Cubic LiNbOsPb from first principles

This crystal was derived from LiNbOsSi (F-43m) by replacing Si by Pb.

Method
Structure relaxed by r2SCAN in the program VASP. Also run on that structure: the hybrid HSE06 (VASP).

Computing times, on virtual CPUs of a shared Intel Xeon server
Method | k-points | One run
r2SCAN (VASP) | 8×8×8 | not given
mBEEF (VASP) | 8×8×8 | not given
MS2 (GPAW) | 8×8×8 | 50 s on 2 CPUs
M11 (VASP) | 5×5×5 | not given
HSE06 (VASP) | 5×5×5 | not given
One run is the wall time to compute the 4-atom cell from scratch, at fixed geometry with those k-points, plus any analysis of its bands, orbitals and charges, which differs between methods.

Spin-orbit coupling is left out of the gap, though the crystal holds Os and Pb. A mobility here is the drift mobility that phonons alone allow, with no impurities, defects or alloy disorder; a Hall mobility can be 0.6 to 2 times that. It is from the Boltzmann equation at the r2SCAN geometry, with bands fitted to a separate HSE06 run and spin–orbit coupling added. The phonons and couplings are PBEsol's, as the program for them takes no meta-GGA. The phonons are adjusted to match the speeds of sound and zone-centre vibrations of r2SCAN (VASP), and PBEsol's permittivity is lowered by a rule tuned to measured ones. In tests with r2SCAN the mobility was 0.7 to 1.2 times the highest measured one for the purest crystals (Si, Ge, GaAs and InP). Across 33 crystals this ratio was typically 1.3, as it was with PBEsol, and between 0.8 and 5 in four cases out of five. A change of under about 10% can be numerical. For electrons and holes, two kinds of valley lie so close in energy that HSE06's usual error could change the mobility greatly.

Structure
The crystal is cubic (F-43m). Its primitive cell in extended XYZ format, in Å:
4
Lattice="0 3.2082 3.2082 3.2082 0 3.2082 3.2082 3.2082 0" pbc="T T T"
Li 0 0 0
Pb 1.604 1.604 1.604
Nb 4.812 4.812 4.812
Os 3.208 3.208 3.208

Properties
Method | Band gap (eV) | Formation energy (eV/atom) | Volume per atom (Å³) | Electron mobility at 300 K (mean over directions), in cm²/(V s)
r2SCAN | 0.63 | −0.088 | 16.51 | 123
HSE06 | 1.03 | n/a | n/a | n/a

In r2SCAN the gap is indirect; the valence edge is mainly Os d and Nb d; the conduction edge is mainly Nb d. M11 typically makes a semiconductor's gap 4.2 eV too wide. The hybrid M11 in the program VASP disagrees on the band gap, giving 5.15 eV. The machine-learned potential SevenNet-l3i5+D3(BJ) disagrees on the formation energy, giving 0.134 eV/atom.

Stability
At 0 K, r2SCAN finds no imaginary vibration at the zone centre, though the machine-learned potential SevenNet-l3i5+D3(BJ) finds it unstable against strain.